Relaxed structures: WMo

In WMo, one W atom in 12 (next to 4 Mo and 4 W) was replaced by V, Mn or Ta. All runs used one cell of 24 atoms, in which the atoms and the lattice relaxed.

WMo (C2/m), relaxed in r2SCAN:
{"group": "C2/m", "cell": {"a": 9.992, "b": 3.157, "c": 8.948, "beta": 116.59}, "sites": [["Mo", "4i", 0.124, 0, 0.6868], ["Mo", "4i", 0.1255, 0.5, 0.4378], ["W", "4i", 0.1246, 0.5, 0.9371], ["W", "4i", 0.1261, 0, 0.1883]]}

WMo (C2/m), relaxed in PBEsol:
{"group": "C2/m", "cell": {"a": 9.937, "b": 3.14, "c": 8.897, "beta": 116.61}, "sites": [["Mo", "4i", 0.1238, 0, 0.6865], ["Mo", "4i", 0.1255, 0.5, 0.4379], ["W", "4i", 0.1246, 0.5, 0.9369], ["W", "4i", 0.1263, 0, 0.1887]]}

V substituting for W (next to 4 Mo and 4 W) in WMo (C2/m), 1 in 12, relaxed in r2SCAN:
24
Lattice="4.9801 -4.7275 -0.0005 -4.9801 -4.7275 0.0005 3.9849 0 -7.9879" pbc="T T T"
W 2.493 -7.887 -7.497
W 2.491 -4.728 -7.487
W 2.493 -1.569 -7.497
W 4.489 -6.305 -6.485
W -0.493 -4.728 -6.493
W 4.489 -3.15 -6.485
Mo 1.502 -6.306 -5.486
Mo 6.482 -4.728 -5.486
Mo 1.502 -3.149 -5.486
Mo 3.491 -7.878 -4.489
Mo 3.493 -4.728 -4.481
Mo 3.491 -1.577 -4.489
Mo 0.493 -7.887 -3.484
Mo 0.498 -4.728 -3.495
Mo 0.493 -1.568 -3.484
Mo 2.495 -6.296 -2.497
Mo -2.506 -4.728 -2.498
Mo 2.495 -3.159 -2.497
W -0.505 -6.312 -1.504
V 4.475 -4.728 -1.504
W -0.505 -3.143 -1.504
W 1.482 -7.886 -0.509
W 1.5 -4.728 -0.507
W 1.482 -1.569 -0.509

V substituting for W (next to 4 Mo and 4 W) in WMo (C2/m), 1 in 12, relaxed in PBEsol:
24
Lattice="4.9515 -4.6989 -0.0001 -4.9515 -4.6989 0.0001 3.9614 0 -7.9435" pbc="T T T"
W 2.479 -7.839 -7.456
W 2.479 -1.558 -7.456
W 2.475 -4.699 -7.446
W -0.49 -4.699 -6.454
W 4.463 -6.266 -6.446
W 4.463 -3.132 -6.446
Mo 1.493 -6.268 -5.453
Mo 6.445 -4.699 -5.453
Mo 1.493 -3.129 -5.453
Mo 3.471 -7.83 -4.463
Mo 3.472 -4.699 -4.455
Mo 3.471 -1.568 -4.463
Mo 0.49 -7.841 -3.464
Mo 0.496 -4.699 -3.476
Mo 0.49 -1.557 -3.464
Mo 2.481 -6.257 -2.484
Mo -2.492 -4.699 -2.487
Mo 2.481 -3.141 -2.484
W -0.503 -6.274 -1.499
V 4.449 -4.699 -1.498
W -0.503 -3.124 -1.499
W 1.473 -7.839 -0.508
W 1.491 -4.699 -0.505
W 1.473 -1.559 -0.508

Mn substituting for W (next to 4 Mo and 4 W) in WMo (C2/m), 1 in 12, spin-polarized, relaxed in r2SCAN:
24
Lattice="4.9812 -4.7317 0.0013 -4.9812 -4.7317 -0.0013 3.9829 0 -7.9827" pbc="T T T"
W 2.488 -7.885 -7.476
W 2.495 -4.732 -7.482
W 2.488 -1.579 -7.476
W 4.485 -6.309 -6.482
W -0.498 -4.732 -6.502
W 4.485 -3.154 -6.482
Mo 1.5 -6.306 -5.482
Mo 6.482 -4.732 -5.481
Mo 1.5 -3.157 -5.482
Mo 3.494 -7.886 -4.483
Mo 3.496 -4.732 -4.464
Mo 3.494 -1.578 -4.483
Mo 0.499 -7.882 -3.502
Mo 0.488 -4.732 -3.495
Mo 0.499 -1.581 -3.502
Mo 2.479 -6.313 -2.503
Mo -2.528 -4.732 -2.493
Mo 2.479 -3.15 -2.503
W -0.506 -6.328 -1.503
Mn 4.476 -4.732 -1.5
W -0.506 -3.136 -1.503
W 1.495 -7.882 -0.501
W 1.518 -4.732 -0.51
W 1.495 -1.581 -0.501

Mn substituting for W (next to 4 Mo and 4 W) in WMo (C2/m), 1 in 12, spin-polarized, relaxed in PBEsol:
24
Lattice="4.9471 -4.6962 -0.0011 -4.9471 -4.6962 0.0011 3.9594 0 -7.932" pbc="T T T"
W 2.481 -7.835 -7.442
W 2.476 -4.696 -7.433
W 2.481 -1.557 -7.442
W -0.493 -4.696 -6.454
W 4.46 -6.264 -6.441
W 4.46 -3.128 -6.441
Mo 1.494 -6.259 -5.445
Mo 6.44 -4.696 -5.447
Mo 1.494 -3.133 -5.445
Mo 3.469 -7.824 -4.455
Mo 3.469 -1.568 -4.455
Mo 3.477 -4.696 -4.432
Mo 0.488 -7.834 -3.466
Mo 0.492 -4.696 -3.474
Mo 0.488 -1.558 -3.466
Mo 2.472 -6.258 -2.482
Mo -2.505 -4.696 -2.481
Mo 2.472 -3.135 -2.482
W -0.503 -6.277 -1.497
Mn 4.451 -4.696 -1.482
W -0.503 -3.115 -1.497
W 1.474 -7.832 -0.508
W 1.503 -4.696 -0.509
W 1.474 -1.56 -0.508

Ta substituting for W (next to 4 Mo and 4 W) in WMo (C2/m), 1 in 12, relaxed in r2SCAN:
24
Lattice="4.9996 -4.7459 0 -4.9996 -4.7459 0 3.9997 0 -8.0167" pbc="T T T"
W 2.493 -7.9 -7.499
W 2.502 -4.746 -7.514
W 2.493 -1.592 -7.499
W 4.503 -6.326 -6.506
W -0.491 -4.746 -6.507
W 4.503 -3.166 -6.506
Mo 1.507 -6.329 -5.506
Mo 6.507 -4.746 -5.504
Mo 1.507 -3.163 -5.506
Mo 3.508 -7.912 -4.507
Mo 3.499 -4.746 -4.514
Mo 3.508 -1.58 -4.507
Mo 0.507 -7.898 -3.522
Mo 0.496 -4.746 -3.508
Mo 0.507 -1.593 -3.522
Mo 2.483 -6.337 -2.518
Mo -2.503 -4.746 -2.51
Mo 2.483 -3.155 -2.518
W -0.507 -6.327 -1.508
Ta 4.489 -4.746 -1.519
W -0.507 -3.165 -1.508
W 1.507 -7.901 -0.496
W 1.496 -4.746 -0.502
W 1.507 -1.591 -0.496

Ta substituting for W (next to 4 Mo and 4 W) in WMo (C2/m), 1 in 12, relaxed in PBEsol:
24
Lattice="4.9711 -4.7175 0.0004 -4.9711 -4.7175 -0.0004 3.9763 0 -7.9719" pbc="T T T"
W 2.479 -7.854 -7.457
W 2.487 -4.717 -7.471
W 2.479 -1.581 -7.457
W 4.477 -6.288 -6.467
W -0.488 -4.717 -6.467
W 4.477 -3.147 -6.467
Mo 1.498 -6.291 -5.472
Mo 6.469 -4.717 -5.471
Mo 1.498 -3.144 -5.472
Mo 3.487 -7.865 -4.481
Mo 3.478 -4.717 -4.489
Mo 3.487 -1.57 -4.481
Mo 0.503 -7.852 -3.502
Mo 0.494 -4.717 -3.489
Mo 0.503 -1.583 -3.502
Mo 2.47 -6.298 -2.506
Mo -2.489 -4.717 -2.499
Mo 2.47 -3.137 -2.506
W -0.505 -6.289 -1.503
Ta 4.463 -4.717 -1.513
W -0.505 -3.146 -1.503
W 1.498 -7.855 -0.495
W 1.487 -4.717 -0.499
W 1.498 -1.58 -0.495
